Relaxed structures: AlN

Hydrostatic pressure was applied to AlN. The atoms and the lattice relaxed at each pressure.

AlN (P63mc), relaxed in optB88-vdW (SIESTA):
{"group": "P6_3mc", "cell": {"a": 3.136, "c": 5.039}, "sites": [["Al", "2b", "1/3", "2/3", 0.9995], ["N", "2b", "1/3", "2/3", 0.3805]]}

AlN (P63mc), at 1.5 GPa, relaxed in PBEsol (VASP):
{"group": "P6_3mc", "cell": {"a": 3.107, "c": 4.97}, "sites": [["Al", "2b", "1/3", "2/3", 0.9989], ["N", "2b", "1/3", "2/3", 0.3811]]}

AlN (P63mc), at 1.5 GPa, relaxed in PBE (Quantum ESPRESSO):
{"group": "P6_3mc", "cell": {"a": 3.125, "c": 5.01}, "sites": [["Al", "2b", "1/3", "2/3", 0.9993], ["N", "2b", "1/3", "2/3", 0.3807]]}

AlN (P63mc), at 1.5 GPa, relaxed in r2SCAN (VASP):
{"group": "P6_3mc", "cell": {"a": 3.098, "c": 4.962}, "sites": [["Al", "2b", "1/3", "2/3", 0.9992], ["N", "2b", "1/3", "2/3", 0.3808]]}

AlN (P63mc), at 1.5 GPa, relaxed in optB88-vdW (SIESTA):
{"group": "P6_3mc", "cell": {"a": 3.129, "c": 5.024}, "sites": [["Al", "2b", "1/3", "2/3", 0.9994], ["N", "2b", "1/3", "2/3", 0.3806]]}

AlN (P63mc), at 3 GPa, relaxed in PBEsol (VASP):
{"group": "P6_3mc", "cell": {"a": 3.1, "c": 4.956}, "sites": [["Al", "2b", "1/3", "2/3", 0.9989], ["N", "2b", "1/3", "2/3", 0.3811]]}

AlN (P63mc), at 3 GPa, relaxed in r2SCAN (VASP):
{"group": "P6_3mc", "cell": {"a": 3.091, "c": 4.95}, "sites": [["Al", "2b", "1/3", "2/3", 0.9991], ["N", "2b", "1/3", "2/3", 0.3809]]}

AlN (P63mc), at 3 GPa, relaxed in optB88-vdW (SIESTA):
{"group": "P6_3mc", "cell": {"a": 3.121, "c": 5.011}, "sites": [["Al", "2b", "1/3", "2/3", 0.9994], ["N", "2b", "1/3", "2/3", 0.3806]]}

AlN (P63mc), at 4.5 GPa, relaxed in PBEsol (VASP):
{"group": "P6_3mc", "cell": {"a": 3.093, "c": 4.943}, "sites": [["Al", "2b", "1/3", "2/3", 0.9988], ["N", "2b", "1/3", "2/3", 0.3812]]}

AlN (P63mc), at 4.5 GPa, relaxed in PBE (Quantum ESPRESSO):
{"group": "P6_3mc", "cell": {"a": 3.11, "c": 4.983}, "sites": [["Al", "2b", "1/3", "2/3", 0.9991], ["N", "2b", "1/3", "2/3", 0.3809]]}

AlN (P63mc), at 4.5 GPa, relaxed in r2SCAN (VASP):
{"group": "P6_3mc", "cell": {"a": 3.085, "c": 4.937}, "sites": [["Al", "2b", "1/3", "2/3", 0.999], ["N", "2b", "1/3", "2/3", 0.381]]}

AlN (P63mc), at 4.5 GPa, relaxed in optB88-vdW (SIESTA):
{"group": "P6_3mc", "cell": {"a": 3.114, "c": 4.997}, "sites": [["Al", "2b", "1/3", "2/3", 0.9993], ["N", "2b", "1/3", "2/3", 0.3807]]}

AlN (P63mc), at 6 GPa, relaxed in PBEsol (VASP):
{"group": "P6_3mc", "cell": {"a": 3.087, "c": 4.93}, "sites": [["Al", "2b", "1/3", "2/3", 0.9987], ["N", "2b", "1/3", "2/3", 0.3813]]}

AlN (P63mc), at 6 GPa, relaxed in r2SCAN (VASP):
{"group": "P6_3mc", "cell": {"a": 3.079, "c": 4.925}, "sites": [["Al", "2b", "1/3", "2/3", 0.999], ["N", "2b", "1/3", "2/3", 0.381]]}

AlN (P63mc), at 6 GPa, relaxed in optB88-vdW (SIESTA):
{"group": "P6_3mc", "cell": {"a": 3.107, "c": 4.984}, "sites": [["Al", "2b", "1/3", "2/3", 0.9993], ["N", "2b", "1/3", "2/3", 0.3807]]}
